Relaxed structures: In2PSb

The outermost plane of Sb on both faces of a (11-20) film of In2PSb was replaced by As or Bi. The film has 16 atoms in its cell. They relaxed, at the in-plane lattice that an earlier step gave it.

A (11-20) film of In2PSb, about 9 Å thick ({110} on the underlying cubic axes), relaxed in PBE (GPAW):
16
Lattice="7.7463 -0.0002 0 -2.5586 7.2744 0 0 0 19.6743" pbc="T T F"
Sb 3.879 2.776 5.971
P -1.268 6.335 6.531
In 3.554 0.152 6.985
In 6.283 3.831 7.136
In 2.585 3.472 8.44
In -2.306 7.254 8.708
P 0.139 2.636 8.769
Sb 2.733 6.277 8.864
Sb 4.013 2.64 10.81
P -1.141 6.273 10.906
In -1.027 3.617 10.966
In 1.306 7.109 11.234
In 7.562 0.194 12.538
In 2.275 3.789 12.689
P 0.011 2.698 13.143
Sb 2.6 6.413 13.703

A (11-20) film of In2PSb, about 9 Å thick ({110} on the underlying cubic axes), with As for the outermost Sb, relaxed in PBE (GPAW):
16
Lattice="7.7463 -0.0002 0 -2.5586 7.2744 0 0 0 20.787" pbc="T T F"
As 3.902 2.749 6.772
P -1.261 6.335 7.096
In 3.556 0.219 7.562
In 6.211 3.812 7.722
In 2.602 3.461 9.012
P 0.143 2.632 9.307
In -2.298 7.253 9.274
Sb 2.742 6.273 9.39
Sb 4.022 2.635 11.397
In -1.019 3.616 11.513
P -1.136 6.27 11.48
In 1.323 7.099 11.775
In 7.49 0.175 13.065
In 2.277 3.856 13.225
P 0.018 2.698 13.691
As 2.623 6.386 14.015

A (11-20) film of In2PSb, about 9 Å thick ({110} on the underlying cubic axes), with Bi for the outermost Sb, relaxed in PBE (GPAW):
16
Lattice="7.7463 -0.0002 0 -2.5586 7.2744 0 0 0 20.787" pbc="T T F"
Bi 3.866 2.794 6.408
P -1.27 6.332 7.09
In 3.554 0.138 7.536
In 6.306 3.831 7.682
In 2.583 3.471 8.986
P 0.139 2.636 9.332
In -2.31 7.254 9.264
Sb 2.73 6.277 9.433
Sb 4.009 2.64 11.354
In -1.031 3.617 11.523
P -1.141 6.273 11.455
In 1.304 7.109 11.801
In 7.585 0.194 13.105
In 2.275 3.775 13.251
P 0.01 2.695 13.697
Bi 2.587 6.431 14.379
